Relaxed structures: Cs2La2ZnCdTe6

In Cs2La2ZnCdTe6, every Te atom was replaced by S or Se. Each began in the structure of Cs2La2ZnCdTe6, and the atoms and the lattice relaxed within its symmetry.

Cs2La2ZnCdS6 (Amm2), relaxed in PBEsol:
{"group": "Amm2", "cell": {"a": 11.054, "b": 4.21, "c": 15.191}, "sites": [["Cd", "2a", 0, 0, 0.4623], ["Cs", "2a", 0, 0, 0.7431], ["Cs", "2b", 0.5, 0, 0.2588], ["La", "4c", 0.2526, 0, 0.0001], ["S", "2a", 0, 0, 0.0608], ["S", "2b", 0.5, 0, 0.9483], ["S", "4c", 0.1925, 0, 0.3791], ["S", "4c", 0.3234, 0, 0.6157], ["Zn", "2b", 0.5, 0, 0.5367]]}

Cs2La2ZnCdSe6 (Amm2), relaxed in PBEsol:
{"group": "Amm2", "cell": {"a": 11.385, "b": 4.335, "c": 15.742}, "sites": [["Cd", "2a", 0, 0, 0.4627], ["Cs", "2a", 0, 0, 0.7456], ["Cs", "2b", 0.5, 0, 0.257], ["La", "4c", 0.2519, 0, 0.0001], ["Se", "2a", 0, 0, 0.0645], ["Se", "2b", 0.5, 0, 0.9438], ["Se", "4c", 0.1938, 0, 0.3758], ["Se", "4c", 0.321, 0, 0.6193], ["Zn", "2b", 0.5, 0, 0.536]]}

Cs2La2ZnCdSe6 (Amm2), held on the lattice of Cs2La2ZnCdTe6, relaxed in r2SCAN:
{"group": "Amm2", "cell": {"a": 12.27, "b": 4.64, "c": 17.027}, "sites": [["Cd", "2a", 0, 0, 0.4728], ["Cs", "2a", 0, 0, 0.7554], ["Cs", "2b", 0.5, 0, 0.2446], ["La", "4c", 0.2549, 0, 0.9985], ["Se", "2a", 0, 0, 0.0596], ["Se", "2b", 0.5, 0, 0.9493], ["Se", "4c", 0.1849, 0, 0.3917], ["Se", "4c", 0.3287, 0, 0.6037], ["Zn", "2b", 0.5, 0, 0.5308]]}

Cs2La2ZnCdSe6 (Amm2), held on the lattice of Cs2La2ZnCdTe6, relaxed in PBEsol:
{"group": "Amm2", "cell": {"a": 12.018, "b": 4.555, "c": 16.704}, "sites": [["Cd", "2a", 0, 0, 0.474], ["Cs", "2a", 0, 0, 0.7584], ["Cs", "2b", 0.5, 0, 0.2409], ["La", "4c", 0.2537, 0, 0.999], ["Se", "2a", 0, 0, 0.0628], ["Se", "2b", 0.5, 0, 0.9467], ["Se", "4c", 0.1852, 0, 0.39], ["Se", "4c", 0.3277, 0, 0.6054], ["Zn", "2b", 0.5, 0, 0.5285]]}
